Relaxed structures: MnRh2Al3

In MnRh2Al3, a fraction x of the Mn atoms was replaced by Re. Every composition used one cell of 12 atoms with 2 of these sites, and the atoms and the lattice relaxed.

MnRh2Al3 (P4/mmm), spin-polarized, relaxed in rMS-RPBEl (VASP):
{"group": "P4/mmm", "cell": {"a": 2.925, "c": 9.361}, "sites": [["Al", "1d", 0.5, 0.5, 0.5], ["Al", "2h", 0.5, 0.5, 0.1714], ["Mn", "1a", 0, 0, 0], ["Rh", "2g", 0, 0, 0.3361]]}

MnReRh4Al6 (I4/mmm), spin-polarized, relaxed in PBEsol (our DFT code):
{"group": "I4/mmm", "cell": {"a": 4.186, "c": 18.156}, "sites": [["Al", "4d", 0, 0.5, 0.25], ["Al", "8g", 0, 0.5, 0.0848], ["Mn", "2b", 0, 0, 0.5], ["Re", "2a", 0, 0, 0], ["Rh", "4e", 0, 0, 0.168], ["Rh", "4e", 0, 0, 0.3317]]}

MnReRh4Al6 (I4/mmm), spin-polarized, relaxed in rMS-RPBEl (VASP):
{"group": "I4/mmm", "cell": {"a": 4.212, "c": 18.307}, "sites": [["Al", "4d", 0, 0.5, 0.25], ["Al", "8g", 0, 0.5, 0.0858], ["Mn", "2b", 0, 0, 0.5], ["Re", "2a", 0, 0, 0], ["Rh", "4e", 0, 0, 0.1679], ["Rh", "4e", 0, 0, 0.3313]]}

MnReRh4Al6 (I4/mmm), spin-polarized, relaxed in HSE06 (our DFT code):
{"group": "I4/mmm", "cell": {"a": 4.186, "c": 18.408}, "sites": [["Al", "4d", 0, 0.5, 0.25], ["Al", "8g", 0, 0.5, 0.0873], ["Mn", "2b", 0, 0, 0.5], ["Re", "2a", 0, 0, 0], ["Rh", "4e", 0, 0, 0.1677], ["Rh", "4e", 0, 0, 0.3296]]}

ReRh2Al3 (P4/mmm), relaxed in r2SCAN (our DFT code):
{"group": "P4/mmm", "cell": {"a": 2.979, "c": 9.124}, "sites": [["Al", "1d", 0.5, 0.5, 0.5], ["Al", "2h", 0.5, 0.5, 0.1716], ["Re", "1a", 0, 0, 0], ["Rh", "2g", 0, 0, 0.3377]]}

ReRh2Al3 (P4/mmm), relaxed in PBEsol (our DFT code):
{"group": "P4/mmm", "cell": {"a": 2.973, "c": 9.108}, "sites": [["Al", "1d", 0.5, 0.5, 0.5], ["Al", "2h", 0.5, 0.5, 0.1719], ["Re", "1a", 0, 0, 0], ["Rh", "2g", 0, 0, 0.3377]]}

ReRh2Al3 (P4/mmm), relaxed in HSE06 (our DFT code):
{"group": "P4/mmm", "cell": {"a": 2.973, "c": 9.093}, "sites": [["Al", "1d", 0.5, 0.5, 0.5], ["Al", "2h", 0.5, 0.5, 0.1708], ["Re", "1a", 0, 0, 0], ["Rh", "2g", 0, 0, 0.3381]]}
